Relaxed structures: KBiF4

In KBiF4, every K atom was replaced by Rb or Cs. Each began in the structure of KBiF4, and the atoms and the lattice relaxed within its symmetry.

KBiF4 (R-3m), relaxed in PBEsol (GPAW):
{"group": "R-3m", "cell": {"a": 4.124, "c": 20.767}, "sites": [["Bi", "3b", 0, 0, 0.5], ["F", "6c", 0, 0, 0.1429], ["F", "6c", 0, 0, 0.3926], ["K", "3a", 0, 0, 0]]}

KBiF4 (R-3m), relaxed in LDA (SIESTA):
{"group": "R-3m", "cell": {"a": 4.092, "c": 19.941}, "sites": [["Bi", "3b", 0, 0, 0.5], ["F", "6c", 0, 0, 0.1407], ["F", "6c", 0, 0, 0.3882], ["K", "3a", 0, 0, 0]]}

RbBiF4 (R-3m), relaxed in LDA (SIESTA):
{"group": "R-3m", "cell": {"a": 4.12, "c": 21.098}, "sites": [["Bi", "3b", 0, 0, 0.5], ["F", "6c", 0, 0, 0.1437], ["F", "6c", 0, 0, 0.3943], ["Rb", "3a", 0, 0, 0]]}

CsBiF4 (R-3m), unstable to distortion according to a learned potential, relaxed in LDA (SIESTA):
{"group": "R-3m", "cell": {"a": 4.147, "c": 22.465}, "sites": [["Bi", "3b", 0, 0, 0.5], ["Cs", "3a", 0, 0, 0], ["F", "6c", 0, 0, 0.1464], ["F", "6c", 0, 0, 0.4007]]}

RbBiF4 (R-3m), held on the lattice of KBiF4, relaxed in r2SCAN (VASP):
{"group": "R-3m", "cell": {"a": 4.134, "c": 20.742}, "sites": [["Bi", "3b", 0, 0, 0.5], ["F", "6c", 0, 0, 0.1439], ["F", "6c", 0, 0, 0.3935], ["Rb", "3a", 0, 0, 0]]}

RbBiF4 (R-3m), held on the lattice of KBiF4, relaxed in PBEsol (GPAW):
{"group": "R-3m", "cell": {"a": 4.124, "c": 20.767}, "sites": [["Bi", "3b", 0, 0, 0.5], ["F", "6c", 0, 0, 0.1441], ["F", "6c", 0, 0, 0.3938], ["Rb", "3a", 0, 0, 0]]}

RbBiF4 (R-3m), held on the lattice of KBiF4, relaxed in LDA (SIESTA):
{"group": "R-3m", "cell": {"a": 4.092, "c": 19.947}, "sites": [["Bi", "3b", 0, 0, 0.5], ["F", "6c", 0, 0, 0.1428], ["F", "6c", 0, 0, 0.3896], ["Rb", "3a", 0, 0, 0]]}
